Relaxed structures: NbWS2Te2

One point defect at a time was put into NbWS2Te2: S vacancy; S-on-Te antisite; W vacancy. The perfect cell has 24 atoms. Its lattice was held, and the atoms relaxed.

A neutral S vacancy in NbWS2Te2 (P-6m2), 24-atom cell, relaxed in PBE+D3(BJ) (VASP):
{"group": "P3m1", "cell": {"a": 6.766, "c": 12.695}, "sites": [["Nb", "1c", "2/3", "1/3", 0.5041], ["Nb", "3d", 0.1815, 0.363, 0.5021], ["S", "1a", 0, 0, 0.5872], ["S", "3d", 0.0027, 0.5013, 0.627], ["S", "3d", 0.5025, 0.005, 0.3787], ["Te", "1c", "2/3", "1/3", 0.1476], ["Te", "1c", "2/3", "1/3", 0.8536], ["Te", "3d", 0.1661, 0.3323, 0.8521], ["Te", "3d", 0.1663, 0.3327, 0.1489], ["W", "1a", 0, 0, 0.0007], ["W", "3d", 0.0021, 0.5011, 0.0005]]}

A neutral S-on-Te antisite in NbWS2Te2 (P-6m2), 24-atom cell, relaxed in PBE+D3(BJ) (VASP):
{"group": "P3m1", "cell": {"a": 6.766, "c": 12.695}, "sites": [["Nb", "1a", 0, 0, 0.5002], ["Nb", "3d", 0.5007, 0.0015, 0.4999], ["S", "1a", 0, 0, 0.8804], ["S", "1b", "1/3", "2/3", 0.3793], ["S", "1b", "1/3", "2/3", 0.6202], ["S", "3d", 0.3329, 0.1664, 0.6211], ["S", "3d", 0.3331, 0.1665, 0.379], ["Te", "1a", 0, 0, 0.1524], ["Te", "3d", 0.5005, 0.0009, 0.1441], ["Te", "3d", 0.5006, 0.0012, 0.8493], ["W", "1b", "1/3", "2/3", 0.9971], ["W", "3d", 0.3218, 0.1609, 0.9967]]}

A neutral W vacancy in NbWS2Te2 (P-6m2), 24-atom cell, relaxed in PBE+D3(BJ) (VASP):
{"group": "P-6m2", "cell": {"a": 6.766, "c": 12.695}, "sites": [["Nb", "1f", "2/3", "1/3", 0.5], ["Nb", "3k", 0.1658, 0.3315, 0.5], ["S", "2g", 0, 0, 0.3791], ["S", "6n", 0.0003, 0.5002, 0.3791], ["Te", "2i", "2/3", "1/3", 0.1546], ["Te", "6n", 0.161, 0.322, 0.1426], ["W", "3j", 0.5083, 0.0166, 0]]}
